Relaxed structures: HfRh3

In HfRh3, one Hf atom in 8 was replaced by Zr or Mo. All runs used one cell of 32 atoms, in which the atoms and the lattice relaxed.

Zr substituting for Hf in HfRh3 (Pm-3m), 1 in 8, relaxed in PBE (VASP):
{"group": "Pm-3m", "cell": {"a": 7.884}, "sites": [["Hf", "1b", 0.5, 0.5, 0.5], ["Hf", "3c", 0, 0.5, 0.5], ["Hf", "3d", 0, 0, 0.5], ["Rh", "12i", 0, 0.2509, 0.2509], ["Rh", "12j", 0.25, 0.25, 0.5], ["Zr", "1a", 0, 0, 0]]}

Mo substituting for Hf in HfRh3 (Pm-3m), 1 in 8, relaxed in PBE (VASP):
{"group": "Pm-3m", "cell": {"a": 7.857}, "sites": [["Hf", "1b", 0.5, 0.5, 0.5], ["Hf", "3c", 0, 0.5, 0.5], ["Hf", "3d", 0, 0, 0.5], ["Mo", "1a", 0, 0, 0], ["Rh", "12i", 0, 0.2455, 0.2455], ["Rh", "12j", 0.2489, 0.2489, 0.5]]}
